K2Co3TiF12 (R-3m)

The starting structure is that of Cs2Cu3SnF12 (R-3m), with Cu replaced by Co, Sn replaced by Ti, and Cs replaced by K.

VASP relaxed the atoms and the lattice in PBE+U, with PBE PAW potentials (F, K_sv, Ti_pv, Co), a 520 eV cutoff, Gaussian smearing of 0.05 eV, U = 3.32 eV on Co d and 4×4×4 k-points along the computed cell's own vectors. r2SCAN was run once at that geometry, with no U, from the same starting spins. The spins are collinear and spin–orbit coupling is left out, so no moment has an orbital part. An atom's moment is the part within a sphere round it, so the atoms' moments needn't add up to the cell's. In a test, such moments on V to Ni lay typically 0.2 to 0.4 μB from measured ordered moments. In a test, a search of spin orders like the one below ended with antiparallel spins for three in four known antiferromagnets, and with parallel ones for seven in eight ferromagnets.

Computing times, on virtual CPUs of a shared Intel Xeon server
Method | k-points | Work | Runs | Total CPU time
PBE+U (VASP) | 4×4×4 | 1 cell of 18 atoms, relaxed | 3 | 3.7 h
r2SCAN (VASP) | 4×4×4 | 1 cell of 18 atoms, fixed geometry | 1 | 1.9 h
A total includes any relaxation, mostly from another method's geometry, and further runs for band edges, spin states, other properties or references, whose cells and meshes can differ.

The PBE+U formation energy is against the pure elements, each relaxed by the same method but with no U on Co. It includes the fitted corrections of Wang et al. (2021) that the Materials Project uses: −0.462 eV for each F and −1.638 eV for each Co. In a test on known compounds, such values lay typically 0.05 eV per atom from measured enthalpies, and over 0.18 in one case of ten. It doesn't show whether the crystal is stable against other compounds.

The crystal is trigonal, R-3m (No. 166, hexagonal axes), with a = 7.318 Å, c = 18.990 Å. These and the sites are of the conventional cell, and the computed one has 18 atoms.

Element | Site | Position | Spin moment in PBE+U (μB) | Spin moment in r2SCAN (μB)
F | 18h | 0.3949, 0.1975, 0.0254 | 0.06 | 0.08
F | 18h | 0.0886, 0.5443, 0.1098 | 0.02 | 0.02
K | 6c | 0, 0, 0.0935 | 0.00 | 0.00
Ti | 3b | 0, 0, 1/2 | 0.03 | 0.01
Co | 9e | 0, 1/2, 0 | 2.80 | 2.77

Property | Method and value
Net spin moment of the 18-atom cell | PBE+U gives 9.00 μB, r2SCAN gives 9.00 μB
Formation energy | PBE+U gives −2.911 eV/atom
Volume | PBE+U gives 16.31 Å³ per atom

In PBE+U the state given has parallel spins, and a gap at the computed k-points. Its spins started with sizes of 0.6 μB on Ti and 4 μB on Co. The crystal was first relaxed from a start with parallel spins, and one other pattern of signs was then tried at that geometry. The first state is the one given. The other had antiparallel spins that don't cancel, with a net moment of 3.00 μB for this cell, and lay 59 meV per atom of Co above it. An order that wasn't tried may lie lower. The relaxation kept the symmetry of the atoms and their starting spins. Any distortions of under 0.02 Å were then averaged out.